Relaxed structures: Ag3AsS3

One point defect at a time was put into Ag3AsS3: S vacancy; Ag-on-As antisite; Ag vacancy. The perfect cell has 28 atoms. Its lattice was held, and the atoms relaxed.

A neutral Ag-on-As antisite in Ag3AsS3 (R3c), 28-atom cell, spin-polarized, relaxed in PBEsol (VASP):
{"group": "R3", "cell": {"a": 10.632, "c": 17.553}, "sites": [["Ag", "3a", 0, 0, 0.8402], ["Ag", "9b", 0.0477, 0.3659, 0.072], ["Ag", "9b", 0.0652, 0.669, 0.8395], ["Ag", "9b", 0.0887, 0.7139, 0.3441], ["Ag", "9b", 0.1194, 0.398, 0.5848], ["As", "3a", 0, 0, 0.0736], ["As", "3a", 0, 0, 0.3252], ["As", "3a", 0, 0, 0.5679], ["S", "9b", 0.082, 0.2191, 0.2635], ["S", "9b", 0.0882, 0.8769, 0.0036], ["S", "9b", 0.0976, 0.5491, 0.4347], ["S", "9b", 0.1024, 0.8864, 0.501]]}

A neutral Ag vacancy in Ag3AsS3 (R3c), 28-atom cell, relaxed in PBEsol (VASP):
27
Lattice="5.316 3.0692 -5.8512 -5.316 3.0692 -5.8512 0 6.1384 5.8512" pbc="T T T"
As -0.255 6.196 -8.393
S 1.694 5.137 -7.704
S 0.021 8.166 -7.223
S -1.754 5.083 -7.109
Ag 3.065 6.458 -6.202
Ag -1.647 8.824 -5.529
Ag -3.365 5.469 -4.818
Ag 2.992 4.01 -4.46
Ag 1.287 9.485 -4.524
As 0.138 6.142 -4.055
Ag -2.263 2.688 -3.909
S -1.66 5.046 -3.094
Ag 4.001 6.453 -2.883
S 0.006 8.155 -2.947
S 1.732 5.165 -2.745
Ag 1.467 2.503 -2.554
Ag -2.278 9.231 -2.609
Ag -3.046 6.354 -1.638
Ag 1.213 9.052 -0.779
S -0.019 2.006 -0.369
S -3.556 8.267 -0.232
S 3.534 8.254 -0.046
As 0.057 6.064 0.311
S -1.791 5.089 1.318
S 0.046 8.132 1.287
S 1.674 4.97 1.514
As -0.095 6.055 4.54
